Computed properties of La2ScGa9 (P-3m1)

This crystal was derived from La2ScIn9 (P-3m1; itself made from LaIn3 by substitution) by replacing In by Ga.

How was it computed?
We optimised the atoms and lattice with plane-wave PBEsol in Quantum ESPRESSO, keeping the symmetry. For comparison we relaxed it with the machine-learned potential PET-OMAD-S.

Computing times, on virtual CPUs of a shared server
Method | k-points | One run
PBEsol (Quantum ESPRESSO) | 6×6×5 | 5.8 min on 8 CPUs
PET-OMAD-S | n/a | under 1 s on 1 CPU
One run is the wall time to compute the 12-atom cell from scratch, at fixed geometry with those k-points, plus any analysis of its bands, orbitals and charges, which differs between methods.

The density of states is a broadened average over interpolated bands, and can be 20% or more from the value at the Fermi level itself.

Where are the atoms?
The crystal is trigonal (P-3m1). Its primitive cell in extended XYZ format, in Å:
12
Lattice="-3.0257 5.2406 0 -3.0257 -5.2406 0 0 0 7.4809" pbc="T T T"
Sc 0 0 3.74
Ga -1.503 -0.868 6.034
Ga -3.026 -3.505 6.034
Ga -1.513 -2.62 3.74
Ga -1.513 2.62 3.74
Ga -3.026 0 3.74
Ga -1.503 0.868 1.447
Ga -4.548 0.868 1.447
Ga -3.026 3.505 1.447
Ga -4.548 -0.868 6.034
La -3.026 1.747 6.35
La -3.026 -1.747 1.131

What does the calculation predict?
Property | Method and value
Formation energy (eV/atom) | PBEsol gives −0.493, PET-OMAD-S gives −0.484
Volume per atom (Å³) | PBEsol gives 19.77, PET-OMAD-S gives 19.75
Bulk modulus (GPa) | PET-OMAD-S gives 68
Density of states within 0.4 eV of E_F (states/eV per atom) | PBEsol gives 0.45

It has no band gap in PBEsol.

What is known of its stability?
At 0 K, PET-OMAD-S finds no imaginary vibration in a supercell of 48 atoms.